Relaxed structures: V4Ru3Co

Films of V4Ru3Co with (110) faces were cut to different thicknesses. Each has the bulk's composition, and bare surfaces. The in-plane lattice was held at the bulk's, and all atoms relaxed.

The (110) surface of V4Ru3Co (P4/mmm), 4.2 Å film, spin-polarized, relaxed in r2SCAN (doubtful):
16
Lattice="11.7303 0 0 0 4.2239 0 0 0 15.1064" pbc="T T F"
V 1.455 2.112 6.491
V 4.389 2.112 6.521
V 7.341 2.112 6.521
V 10.276 2.112 6.491
Ru 2.848 0 6.617
Ru 5.865 0 6.612
Ru 8.883 0 6.617
Co 0 0 6.745
Co 0 2.112 8.361
Ru 2.848 2.112 8.489
Ru 5.865 2.112 8.494
Ru 8.883 2.112 8.489
V 1.455 0 8.615
V 4.389 0 8.585
V 7.341 0 8.585
V 10.276 0 8.615

The (110) surface of V4Ru3Co (P4/mmm), 4.2 Å film, spin-polarized, relaxed in PBEsol:
16
Lattice="11.4519 0 0 0 4.2164 0 0 0 15.1064" pbc="T T F"
V 1.404 2.108 6.489
V 4.278 2.108 6.475
V 7.174 2.108 6.475
V 10.048 2.108 6.489
Ru 2.801 0 6.638
Ru 5.726 0 6.645
Ru 8.651 0 6.638
Co 0 0 6.776
Co 0 2.108 8.331
Ru 2.801 2.108 8.469
Ru 5.726 2.108 8.462
Ru 8.651 2.108 8.469
V 1.404 0 8.618
V 4.278 0 8.631
V 7.174 0 8.631
V 10.048 0 8.618

The (110) surface of V4Ru3Co (P4/mmm), 6.3 Å film, spin-polarized, relaxed in r2SCAN (doubtful):
24
Lattice="11.7303 0 0 0 4.2239 0 0 0 17.2128" pbc="T T F"
V 4.4 2.112 6.427
V 7.331 2.112 6.427
V 1.431 2.112 6.495
V 10.299 2.112 6.495
Ru 2.892 0 6.622
Ru 5.865 0 6.642
Ru 8.838 0 6.622
Co 0 0 6.693
V 1.418 0 8.606
V 4.378 0 8.606
V 7.352 0 8.606
V 10.312 0 8.606
Co 0 2.112 8.606
Ru 2.907 2.112 8.606
Ru 5.865 2.112 8.606
Ru 8.824 2.112 8.606
Co 0 0 10.52
Ru 2.892 0 10.59
Ru 5.865 0 10.57
Ru 8.838 0 10.59
V 1.431 2.112 10.718
V 10.299 2.112 10.718
V 4.4 2.112 10.786
V 7.331 2.112 10.786

The (110) surface of V4Ru3Co (P4/mmm), 6.3 Å film, spin-polarized, relaxed in PBEsol:
24
Lattice="11.4519 0 0 0 4.2164 0 0 0 17.2128" pbc="T T F"
V 4.269 2.108 6.426
V 7.183 2.108 6.426
V 1.393 2.108 6.485
V 10.059 2.108 6.485
Ru 2.813 0 6.63
Ru 5.726 0 6.63
Ru 8.639 0 6.63
Co 0 0 6.775
V 1.381 0 8.606
V 4.279 0 8.606
V 7.173 0 8.606
V 10.07 0 8.606
Co 0 2.108 8.606
Ru 2.787 2.108 8.606
Ru 5.726 2.108 8.606
Ru 8.665 2.108 8.606
Co 0 0 10.437
Ru 2.813 0 10.583
Ru 5.726 0 10.582
Ru 8.639 0 10.583
V 1.393 2.108 10.728
V 10.059 2.108 10.728
V 4.269 2.108 10.787
V 7.183 2.108 10.787

The (110) surface of V4Ru3Co (P4/mmm), 8.4 Å film, spin-polarized, relaxed in r2SCAN (doubtful):
32
Lattice="11.7303 0 0 0 4.2239 0 0 0 19.3191" pbc="T T F"
V 4.402 2.112 6.39
V 7.329 2.112 6.39
V 1.467 2.112 6.505
V 10.263 2.112 6.505
Ru 2.889 0 6.639
Ru 5.865 0 6.618
Ru 8.842 0 6.639
Co 0 0 6.666
V 4.378 0 8.527
V 7.352 0 8.527
V 1.383 0 8.616
V 10.348 0 8.616
Co 0 2.112 8.557
Ru 2.924 2.112 8.618
Ru 5.865 2.112 8.632
Ru 8.806 2.112 8.618
Ru 2.924 0 10.701
Ru 5.865 0 10.687
Ru 8.806 0 10.701
V 1.383 2.112 10.703
V 10.348 2.112 10.703
Co 0 0 10.762
V 4.378 2.112 10.793
V 7.352 2.112 10.793
Co 0 2.112 12.653
Ru 2.889 2.112 12.68
Ru 5.865 2.112 12.702
Ru 8.842 2.112 12.68
V 1.467 0 12.814
V 10.263 0 12.814
V 4.402 0 12.929
V 7.329 0 12.929

The (110) surface of V4Ru3Co (P4/mmm), 8.4 Å film, spin-polarized, relaxed in PBEsol:
32
Lattice="11.4519 0 0 0 4.2164 0 0 0 19.3191" pbc="T T F"
V 1.43 2.108 6.416
V 4.288 2.108 6.447
V 7.164 2.108 6.447
V 10.022 2.108 6.416
Co 0 0 6.676
Ru 2.793 0 6.652
Ru 5.726 0 6.654
Ru 8.658 0 6.652
Co 0 2.108 8.275
V 4.221 0 8.579
V 7.23 0 8.579
Ru 2.76 2.108 8.572
Ru 5.726 2.108 8.606
Ru 8.692 2.108 8.572
V 1.246 0 8.671
V 10.206 0 8.671
V 1.246 2.108 10.648
V 10.206 2.108 10.648
Ru 2.76 0 10.747
Ru 5.726 0 10.713
Ru 8.692 0 10.747
V 4.221 2.108 10.74
V 7.23 2.108 10.74
Co 0 0 11.044
Co 0 2.108 12.643
Ru 2.793 2.108 12.667
Ru 5.726 2.108 12.665
Ru 8.658 2.108 12.667
V 1.43 0 12.903
V 4.288 0 12.872
V 7.164 0 12.872
V 10.022 0 12.903

The (110) surface of V4Ru3Co (P4/mmm), 10.5 Å film, spin-polarized, relaxed in r2SCAN (doubtful):
40
Lattice="11.7303 0 0 0 4.2239 0 0 0 21.4255" pbc="T T F"
V 4.391 2.112 6.39
V 7.34 2.112 6.39
V 1.454 2.112 6.485
V 10.276 2.112 6.485
Ru 2.875 0 6.645
Ru 5.865 0 6.602
Ru 8.855 0 6.645
Co 0 0 6.676
V 4.394 0 8.498
V 7.337 0 8.498
Co 0 2.112 8.533
V 1.392 0 8.613
V 10.338 0 8.613
Ru 2.909 2.112 8.642
Ru 8.821 2.112 8.642
Ru 5.865 2.112 8.682
Co 0 0 10.713
Ru 2.93 0 10.713
Ru 5.865 0 10.713
Ru 8.8 0 10.713
V 1.335 2.112 10.713
V 4.342 2.112 10.713
V 7.389 2.112 10.713
V 10.395 2.112 10.713
Ru 5.865 2.112 12.744
V 1.392 0 12.813
V 10.338 0 12.813
Ru 2.909 2.112 12.783
Ru 8.821 2.112 12.783
V 4.394 0 12.927
V 7.337 0 12.927
Co 0 2.112 12.893
Co 0 0 14.75
Ru 2.875 0 14.781
Ru 5.865 0 14.823
Ru 8.855 0 14.781
V 1.454 2.112 14.941
V 10.276 2.112 14.941
V 4.391 2.112 15.035
V 7.34 2.112 15.035

The (110) surface of V4Ru3Co (P4/mmm), 10.5 Å film, spin-polarized, relaxed in PBEsol:
40
Lattice="11.4519 0 0 0 4.2164 0 0 0 21.4255" pbc="T T F"
V 1.412 2.108 6.404
V 4.275 2.108 6.449
V 7.177 2.108 6.449
V 10.04 2.108 6.404
Co 0 0 6.698
Ru 2.795 0 6.655
Ru 5.726 0 6.653
Ru 8.657 0 6.655
Co 0 2.108 8.281
V 1.309 0 8.635
V 4.247 0 8.57
V 7.204 0 8.57
V 10.142 0 8.635
Ru 2.756 2.108 8.617
Ru 5.726 2.108 8.646
Ru 8.696 2.108 8.617
Co 0 0 10.713
Ru 2.787 0 10.713
Ru 5.726 0 10.713
Ru 8.665 0 10.713
V 1.191 2.108 10.713
V 4.202 2.108 10.713
V 7.25 2.108 10.713
V 10.261 2.108 10.713
V 1.309 0 12.79
V 10.142 0 12.79
Ru 2.756 2.108 12.808
Ru 5.726 2.108 12.78
Ru 8.696 2.108 12.808
V 4.247 0 12.855
V 7.204 0 12.855
Co 0 2.108 13.144
Co 0 0 14.727
Ru 2.795 0 14.77
Ru 5.726 0 14.772
Ru 8.657 0 14.77
V 1.412 2.108 15.022
V 4.275 2.108 14.977
V 7.177 2.108 14.977
V 10.04 2.108 15.022
